Relaxed structures: BaMoO4

In BaMoO4, every O atom was replaced by S or Se. Each began in the structure of BaMoO4, and the atoms and the lattice relaxed within its symmetry.

BaMoO4 (I41/a), relaxed in WC (SIESTA):
{"group": "I4_1/a", "origin": 2, "cell": {"a": 5.556, "c": 12.703}, "sites": [["Ba", "4b", 0, 0.25, 0.625], ["Mo", "4a", 0, 0.25, 0.125], ["O", "16f", 0.1239, 0.0143, 0.2035]]}

BaMoSe4 (I41/a), unstable to distortion according to a learned potential, relaxed in WC (SIESTA):
{"group": "I4_1/a", "origin": 2, "cell": {"a": 6.551, "c": 17.069}, "sites": [["Ba", "4b", 0, 0.25, 0.625], ["Mo", "4a", 0, 0.25, 0.125], ["Se", "16f", 0.1061, 0.4816, 0.7958]]}
